Relaxed structures: Sc5AlN6

A uniaxial stress strained Sc5AlN6 along [001]. Positive strain is tensile. Indices refer to the conventional cell of the ordered crystal (P2/m). On the cubic axes of the simpler crystal in which Sc and Al aren't told apart, [001] is of the type <111>. The atoms and the rest of the lattice relaxed, so that the only stress is the imposed one.

Sc5AlN6 (P2/m), -1% uniaxial strain along [001], relaxed in PBEsol (VASP):
{"group": "P2/m", "cell": {"a": 5.423, "b": 3.126, "c": 7.562, "beta": 90.28}, "sites": [["Al", "1e", 0.5, 0.5, 0], ["N", "1c", 0, 0, 0.5], ["N", "1h", 0.5, 0.5, 0.5], ["N", "2m", 0.3435, 0, 0.8439], ["N", "2n", 0.1719, 0.5, 0.1627], ["Sc", "1a", 0, 0, 0], ["Sc", "2m", 0.3339, 0, 0.3298], ["Sc", "2n", 0.1692, 0.5, 0.6704]]}

Sc5AlN6 (P2/m), -2% uniaxial strain along [001], relaxed in PBEsol (VASP):
{"group": "P2/m", "cell": {"a": 5.434, "b": 3.132, "c": 7.486, "beta": 90.26}, "sites": [["Al", "1e", 0.5, 0.5, 0], ["N", "1c", 0, 0, 0.5], ["N", "1h", 0.5, 0.5, 0.5], ["N", "2m", 0.3435, 0, 0.8438], ["N", "2n", 0.1723, 0.5, 0.1624], ["Sc", "1a", 0, 0, 0], ["Sc", "2m", 0.3341, 0, 0.3296], ["Sc", "2n", 0.1693, 0.5, 0.6704]]}

Sc5AlN6 (P2/m), -3% uniaxial strain along [001], relaxed in PBEsol (VASP):
{"group": "P2/m", "cell": {"a": 5.446, "b": 3.138, "c": 7.409, "beta": 90.24}, "sites": [["Al", "1e", 0.5, 0.5, 0], ["N", "1c", 0, 0, 0.5], ["N", "1h", 0.5, 0.5, 0.5], ["N", "2m", 0.3434, 0, 0.8436], ["N", "2n", 0.1727, 0.5, 0.1622], ["Sc", "1a", 0, 0, 0], ["Sc", "2m", 0.3343, 0, 0.3294], ["Sc", "2n", 0.1694, 0.5, 0.6704]]}

Sc5AlN6 (P2/m), -3% uniaxial strain along [001], other dimensions held, relaxed in PBEsol (VASP):
{"group": "P2/m", "cell": {"a": 5.413, "b": 3.12, "c": 7.409, "beta": 90.3}, "sites": [["Al", "1e", 0.5, 0.5, 0], ["N", "1c", 0, 0, 0.5], ["N", "1h", 0.5, 0.5, 0.5], ["N", "2m", 0.3436, 0, 0.8439], ["N", "2n", 0.1727, 0.5, 0.1623], ["Sc", "1a", 0, 0, 0], ["Sc", "2m", 0.3341, 0, 0.3297], ["Sc", "2n", 0.1694, 0.5, 0.6707]]}
